Relaxed structures: AgAlSb4O12

The amount of Sn in AgAlSb4O12 was varied, by putting it in place of one Sb atom (site 2 of 2) in cells of 36 and 18 atoms. In each cell the atoms and the lattice relaxed.

AgAlSb4O12 (P2/m), relaxed in PBEsol (VASP):
{"group": "P2/m", "cell": {"a": 4.494, "b": 9.121, "c": 5.219, "beta": 91.04}, "sites": [["Ag", "1f", 0, 0.5, 0.5], ["Al", "1a", 0, 0, 0], ["O", "2m", 0.2554, 0, 0.661], ["O", "2n", 0.2649, 0.5, 0.133], ["O", "4o", 0.2493, 0.1579, 0.1642], ["O", "4o", 0.2693, 0.3084, 0.6798], ["Sb", "2j", 0.5, 0.3303, 0], ["Sb", "2l", 0.5, 0.1602, 0.5]]}

Sn substituting for Sb (site 2 of 2) in AgAlSb4O12 (P2/m), 12.5% Sn, relaxed in PBEsol (VASP):
36
Lattice="-5.2198 0 4.4912 5.1828 0 4.4216 0 9.1275 0" pbc="T T T"
Al 0 0.014 0
O -0.884 1.48 1.135
O -0.894 7.688 1.123
O -0.75 4.552 1.224
Sb 2.591 1.43 2.211
Sb -2.61 1.479 2.246
Sb -0.005 6.141 2.242
Sn 2.591 7.646 2.211
Sb -2.61 7.667 2.246
Sb 0.002 3 2.258
O 3.541 2.83 3.215
O -1.765 0.009 3.337
O 3.494 0.033 3.325
O -1.665 2.837 3.292
O 0.724 4.565 3.29
O -1.671 6.293 3.27
O 3.588 6.251 3.258
O 0.861 1.444 3.351
O 0.802 7.681 3.354
Ag 2.606 4.568 4.431
Ag -2.643 4.568 4.482
Al -0.019 9.06 4.456
O -3.531 0.033 5.588
O 1.728 0.009 5.575
O -0.898 1.444 5.562
O 1.627 2.837 5.621
O -0.761 4.565 5.622
O 1.634 6.293 5.643
O -0.839 7.681 5.559
O -3.578 2.83 5.698
O -3.625 6.251 5.655
Sb -0.039 3 6.654
Sb -0.032 6.141 6.671
O 0.713 4.552 7.688
O 0.847 1.48 7.778
O 0.857 7.688 7.79

Sn substituting for Sb (site 2 of 2) in AgAlSb4O12 (P2/m), 25% Sn, relaxed in PBEsol (VASP):
18
Lattice="-0.0752 0 4.42 5.1868 0 -0.0997 0 9.1585 0" pbc="T T T"
Ag 2.593 4.586 -0.05
Al 0 9.082 0
O 4.266 1.493 1.027
O 4.325 7.708 1.003
O 1.663 0.043 1.064
O 1.612 2.87 1.149
O 4.386 4.571 1.099
O 1.577 6.242 1.137
Sb 2.556 1.457 2.16
Sb -0.038 2.997 2.21
Sb -0.038 6.191 2.21
Sn 2.556 7.68 2.16
O 3.499 2.87 3.171
O 0.725 4.571 3.221
O 3.534 6.242 3.184
O 3.449 0.043 3.256
O 0.845 1.493 3.294
O 0.787 7.708 3.317
